Ca2AlGaO5 (P1)

Ca2AlGaO5 was modelled from Ca2Ga2O5 (Ima2) by replacing 50% of the Ga by Al in an ordered pattern.

How was it computed?
The geometry is from r2SCAN (VASP, 520 eV cutoff). Single-point runs followed with the hybrid HSE06 (VASP). Values from PBEsol (VASP) follow a separate relaxation.

Computing times, on virtual CPUs of a shared Intel Xeon server
Method | k-points | One run
r2SCAN (VASP) | 4×4×4 | 3.7 min on 8 CPUs
PBEsol (VASP) | 4×4×4 | 5.2 min on 2 CPUs
mBJ (VASP) | 4×4×4 | 6.1 min on 4 CPUs
N12-SX (VASP) | 2×2×2 | 6.8 min on 8 CPUs
HSE06 (VASP) | 2×2×2 | 5.2 min on 8 CPUs
One run is the wall time to compute the 18-atom cell from scratch, at fixed geometry with those k-points, plus any analysis of its bands, orbitals and charges, which differs between methods.

Where are the atoms?
The crystal is triclinic (P1). Its primitive cell in POSCAR format:
Ca2AlGaO5
1.0
0.0003 0.0023 5.296
0.0121 5.4976 0.0023
-7.2538 2.7343 2.6488
O Ca Al Ga
10 4 2 2
Direct
0.6175 0.8729 0.5007
0.1345 0.1137 0.4993
0.2512 0.7634 0.9768
0.2272 0.2369 0.0241
0.7197 0.231 0.024
0.7438 0.7704 0.9759
0.6009 0.1958 0.7284
0.3278 0.8048 0.2794
0.8167 0.4261 0.2843
0.1058 0.5813 0.7069
0.0996 0.1333 0.7858
0.885 0.8696 0.214
0.3862 0.421 0.2148
0.6013 0.5813 0.7854
0.4832 0.9993 0.002
0.285 0.8236 0.4961
0.985 0.5011 0.9982
0.7805 0.1746 0.5038

What does the calculation predict?
Band gap (eV): r2SCAN gives 3.65, HSE06 gives 4.71, PBEsol gives 3.02
Formation energy (eV/atom): r2SCAN gives −3.004, PBEsol gives −2.817
Volume per atom (Å³): r2SCAN gives 11.74, PBEsol gives 11.66
Harmonic-mean electron mass (m_e): r2SCAN gives 0.398, PBEsol gives 0.374

In r2SCAN the gap is direct; the valence edge is mainly O p.

What is known of its stability?
At 0 K, the machine-learned potential MACE-MPA-0+D3(BJ) finds no imaginary vibration in a supercell of 72 atoms.